Relaxed structures: Ca2Au3InGa4

In Ca2Au3InGa4, one In atom in 4 was replaced by Al, Zn or Tl. All runs used one cell of 40 atoms, in which the atoms and the lattice relaxed.

Ca2Au3InGa4 (P-4m2), relaxed in r2SCAN:
{"group": "P-4m2", "cell": {"a": 4.311, "c": 11.176}, "sites": [["Au", "1a", 0, 0, 0], ["Au", "2g", 0, 0.5, 0.6304], ["Ca", "2g", 0, 0.5, 0.2561], ["Ga", "1c", 0.5, 0.5, 0.5], ["Ga", "1d", 0, 0, 0.5], ["Ga", "2g", 0, 0.5, 0.8532], ["In", "1b", 0.5, 0.5, 0]]}

Ca2Au3InGa4 (P-4m2), relaxed in PBEsol:
{"group": "P-4m2", "cell": {"a": 4.276, "c": 11.156}, "sites": [["Au", "1a", 0, 0, 0], ["Au", "2g", 0, 0.5, 0.6311], ["Ca", "2g", 0, 0.5, 0.2557], ["Ga", "1c", 0.5, 0.5, 0.5], ["Ga", "1d", 0, 0, 0.5], ["Ga", "2g", 0, 0.5, 0.8532], ["In", "1b", 0.5, 0.5, 0]]}

Ca2Au3InGa4 (P-4m2), relaxed in HSE06:
{"group": "P-4m2", "cell": {"a": 4.323, "c": 11.272}, "sites": [["Au", "1a", 0, 0, 0], ["Au", "2g", 0, 0.5, 0.631], ["Ca", "2g", 0, 0.5, 0.2558], ["Ga", "1c", 0.5, 0.5, 0.5], ["Ga", "1d", 0, 0, 0.5], ["Ga", "2g", 0, 0.5, 0.8532], ["In", "1b", 0.5, 0.5, 0]]}

Al substituting for In in Ca2Au3InGa4 (P-4m2), 1 in 4, relaxed in r2SCAN:
{"group": "I-4m2", "cell": {"a": 8.571, "c": 22.369}, "sites": [["Al", "2a", 0, 0, 0], ["Au", "8g", 0.2441, 0.2441, 0], ["Au", "8i", 0, 0.2499, 0.6839], ["Au", "8i", 0, 0.25, 0.1839], ["Ca", "8i", 0, 0.2508, 0.8727], ["Ca", "8i", 0, 0.2516, 0.3727], ["Ga", "2c", 0, 0.5, 0.25], ["Ga", "2d", 0, 0.5, 0.75], ["Ga", "4e", 0, 0, 0.2502], ["Ga", "8h", 0.25, 0.25, 0.25], ["Ga", "8i", 0, 0.2391, 0.0724], ["Ga", "8i", 0, 0.2506, 0.5724], ["In", "2b", 0, 0, 0.5], ["In", "4f", 0, 0.5, 0.0021]]}

Al substituting for In in Ca2Au3InGa4 (P-4m2), 1 in 4, relaxed in PBEsol:
{"group": "I-4m2", "cell": {"a": 8.5, "c": 22.349}, "sites": [["Al", "2a", 0, 0, 0], ["Au", "8g", 0.244, 0.244, 0], ["Au", "8i", 0, 0.2499, 0.1837], ["Au", "8i", 0, 0.2501, 0.6834], ["Ca", "8i", 0, 0.2509, 0.8729], ["Ca", "8i", 0, 0.2515, 0.373], ["Ga", "2c", 0, 0.5, 0.25], ["Ga", "2d", 0, 0.5, 0.75], ["Ga", "4e", 0, 0, 0.2504], ["Ga", "8h", 0.2498, 0.2502, 0.75], ["Ga", "8i", 0, 0.2388, 0.0727], ["Ga", "8i", 0, 0.2509, 0.5723], ["In", "2b", 0, 0, 0.5], ["In", "4f", 0, 0.5, 0.0025]]}

Al substituting for In in Ca2Au3InGa4 (P-4m2), 1 in 4, relaxed in HSE06:
{"group": "I-4m2", "cell": {"a": 8.596, "c": 22.563}, "sites": [["Al", "2a", 0, 0, 0], ["Au", "8g", 0.2446, 0.2446, 0], ["Au", "8i", 0, 0.2498, 0.6837], ["Au", "8i", 0, 0.25, 0.1835], ["Ca", "8i", 0, 0.2507, 0.8729], ["Ca", "8i", 0, 0.2518, 0.373], ["Ga", "2c", 0, 0.5, 0.25], ["Ga", "2d", 0, 0.5, 0.75], ["Ga", "4e", 0, 0, 0.2501], ["Ga", "8h", 0.2498, 0.2502, 0.25], ["Ga", "8i", 0, 0.2391, 0.0723], ["Ga", "8i", 0, 0.2504, 0.5726], ["In", "2b", 0, 0, 0.5], ["In", "4f", 0, 0.5, 0.0019]]}

Zn substituting for In in Ca2Au3InGa4 (P-4m2), 1 in 4, relaxed in r2SCAN:
{"group": "I-4m2", "cell": {"a": 8.597, "c": 22.226}, "sites": [["Au", "8g", 0.248, 0.248, 0], ["Au", "8i", 0, 0.2489, 0.685], ["Au", "8i", 0, 0.2511, 0.1828], ["Ca", "8i", 0, 0.2505, 0.8733], ["Ca", "8i", 0, 0.252, 0.3731], ["Ga", "2c", 0, 0.5, 0.25], ["Ga", "2d", 0, 0.5, 0.75], ["Ga", "4e", 0, 0, 0.2489], ["Ga", "8h", 0.2484, 0.2516, 0.25], ["Ga", "8i", 0, 0.2342, 0.0701], ["Ga", "8i", 0, 0.2511, 0.5729], ["In", "2b", 0, 0, 0.5], ["In", "4f", 0, 0.5, 0.0021], ["Zn", "2a", 0, 0, 0]]}

Zn substituting for In in Ca2Au3InGa4 (P-4m2), 1 in 4, relaxed in PBEsol:
{"group": "I-4m2", "cell": {"a": 8.516, "c": 22.246}, "sites": [["Au", "8g", 0.248, 0.248, 0], ["Au", "8i", 0, 0.2488, 0.6844], ["Au", "8i", 0, 0.2512, 0.1822], ["Ca", "8i", 0, 0.2511, 0.8735], ["Ca", "8i", 0, 0.2521, 0.3736], ["Ga", "2c", 0, 0.5, 0.25], ["Ga", "2d", 0, 0.5, 0.75], ["Ga", "4e", 0, 0, 0.2489], ["Ga", "8h", 0.2483, 0.2517, 0.25], ["Ga", "8i", 0, 0.2332, 0.0703], ["Ga", "8i", 0, 0.2515, 0.5729], ["In", "2b", 0, 0, 0.5], ["In", "4f", 0, 0.5, 0.0025], ["Zn", "2a", 0, 0, 0]]}

Zn substituting for In in Ca2Au3InGa4 (P-4m2), 1 in 4, relaxed in HSE06:
{"group": "I-4m2", "cell": {"a": 8.615, "c": 22.478}, "sites": [["Au", "8g", 0.2477, 0.2477, 0], ["Au", "8i", 0, 0.2491, 0.6844], ["Au", "8i", 0, 0.2508, 0.1826], ["Ca", "8i", 0, 0.2507, 0.8734], ["Ca", "8i", 0, 0.252, 0.3734], ["Ga", "2c", 0, 0.5, 0.25], ["Ga", "2d", 0, 0.5, 0.75], ["Ga", "4e", 0, 0, 0.2493], ["Ga", "8h", 0.2487, 0.2513, 0.25], ["Ga", "8i", 0, 0.2355, 0.0706], ["Ga", "8i", 0, 0.2511, 0.5729], ["In", "2b", 0, 0, 0.5], ["In", "4f", 0, 0.5, 0.002], ["Zn", "2a", 0, 0, 0]]}

Tl substituting for In in Ca2Au3InGa4 (P-4m2), 1 in 4, relaxed in r2SCAN:
{"group": "I-4m2", "cell": {"a": 8.648, "c": 22.307}, "sites": [["Au", "8g", 0.2453, 0.2453, 0.5], ["Au", "8i", 0, 0.2494, 0.6858], ["Au", "8i", 0, 0.2503, 0.1846], ["Ca", "8i", 0, 0.2492, 0.3716], ["Ca", "8i", 0, 0.2497, 0.8717], ["Ga", "2c", 0, 0.5, 0.25], ["Ga", "2d", 0, 0.5, 0.75], ["Ga", "4e", 0, 0, 0.2493], ["Ga", "8h", 0.2492, 0.2508, 0.25], ["Ga", "8i", 0, 0.2497, 0.5743], ["Ga", "8i", 0, 0.2533, 0.073], ["In", "2b", 0, 0, 0.5], ["In", "4f", 0, 0.5, 0.5014], ["Tl", "2a", 0, 0, 0]]}

Tl substituting for In in Ca2Au3InGa4 (P-4m2), 1 in 4, relaxed in PBEsol:
{"group": "I-4m2", "cell": {"a": 8.578, "c": 22.269}, "sites": [["Au", "8g", 0.2457, 0.2457, 0.5], ["Au", "8i", 0, 0.2494, 0.6854], ["Au", "8i", 0, 0.2503, 0.1842], ["Ca", "8i", 0, 0.2493, 0.3718], ["Ca", "8i", 0, 0.2498, 0.8719], ["Ga", "2c", 0, 0.5, 0.25], ["Ga", "2d", 0, 0.5, 0.75], ["Ga", "4e", 0, 0, 0.2492], ["Ga", "8h", 0.2492, 0.2508, 0.25], ["Ga", "8i", 0, 0.2495, 0.5743], ["Ga", "8i", 0, 0.2534, 0.073], ["In", "2b", 0, 0, 0.5], ["In", "4f", 0, 0.5, 0.5015], ["Tl", "2a", 0, 0, 0]]}

Tl substituting for In in Ca2Au3InGa4 (P-4m2), 1 in 4, relaxed in HSE06:
{"group": "I-4m2", "cell": {"a": 8.669, "c": 22.509}, "sites": [["Au", "8g", 0.2456, 0.2456, 0.5], ["Au", "8i", 0, 0.2495, 0.6854], ["Au", "8i", 0, 0.2503, 0.1843], ["Ca", "8i", 0, 0.2492, 0.3716], ["Ca", "8i", 0, 0.2498, 0.8718], ["Ga", "2c", 0, 0.5, 0.25], ["Ga", "2d", 0, 0.5, 0.75], ["Ga", "4e", 0, 0, 0.2493], ["Ga", "8h", 0.2492, 0.2508, 0.25], ["Ga", "8i", 0, 0.2495, 0.5743], ["Ga", "8i", 0, 0.2532, 0.073], ["In", "2b", 0, 0, 0.5], ["In", "4f", 0, 0.5, 0.5015], ["Tl", "2a", 0, 0, 0]]}
